Computed properties of AgCo2Sn4 (R-3m)

AgCo2Sn4 was built from AuCu2Sn4 (R-3m) by replacing Au by Ag, then replacing Cu by Co.

VASP relaxed the cell in r2SCAN, with PBE PAW potentials (Co, Ag, Sn_d), a 500 eV cutoff, Gaussian smearing of 0.1 eV. That geometry also served for the hybrid HSE06 (VASP). A copy was also relaxed with PBEsol (GPAW) and the machine-learned potential PET-OMat-S.

Computing times, on virtual CPUs of a shared Intel Xeon server
Method | k-points | One run
r2SCAN (VASP) | 9×9×9 | not given
PBEsol (GPAW) | 9×9×9 | 12 min on 8 CPUs
MS1 (VASP) | 9×9×9 | not given
HSE06 (VASP) | 8×8×8 | not given
PET-OMat-S | n/a | under 1 s on 1 CPU
PBEsol+DMFT (w2dynamics) | 10×10×10 | not given
One run is the wall time to compute the 7-atom cell from scratch, at fixed geometry with those k-points, plus any analysis of its bands, orbitals and charges, which differs between methods. HSE06 (VASP) takes its exact exchange from every second k-point along each axis. DMFT's k-points and times are for primitive cells, which can have fewer atoms, and one run covers its bands and all the iterations of its loop.

In a related crystal, the density of states at E_F still moved on a denser k-mesh. The properties listed below are for a state with no moment on Co. HSE06 tends to make a metal's bands too wide and its moments too large, so a GGA is often nearer to measurement. The density of states is a broadened average over interpolated bands, and can be 20% or more from the value at the Fermi level itself.

Property | Method and value
Formation energy (eV/atom) | r2SCAN gives 0.067, PBEsol gives −0.094, PET-OMat-S gives −0.037
Volume per atom (Å³) | r2SCAN gives 19.56, PBEsol gives 19.08, PET-OMat-S gives 20.19
Bulk modulus (GPa) | PET-OMat-S gives 81
Density of states at E_F (states/eV per atom) | r2SCAN gives 0.53, HSE06 gives 0.37, PBEsol gives 0.55

It has no band gap in r2SCAN, and the states at the Fermi level are mainly Co d and Sn p. It has none in HSE06 either. Dynamical mean-field theory (PBEsol+DMFT in w2dynamics; U = 7.3 eV and J = 0.88 eV on Co d) describes the paramagnet at 600 K. Such results depend on U and J. The paramagnet is a Fermi liquid. It has a mass enhancement of 1.3 and no large unscreened d moment.

At 0 K, PET-OMat-S finds no imaginary vibration in a supercell of 28 atoms. In r2SCAN it is unstable against its elements.

The crystal is trigonal (R-3m). Its primitive cell in fractional coordinates:
a, b, c = 4.174, 4.174, 9.389 Å; α, β, γ = 102.84°, 102.84°, 60°
Co 0.0995 0.0995 0.2986
Co 0.9005 0.9005 0.7014
Sn 0.1991 0.1991 0.5974
Sn 0.8009 0.8009 0.4026
Sn 0.3937 0.3937 0.1812
Sn 0.6063 0.6063 0.8188
Ag 0 0 0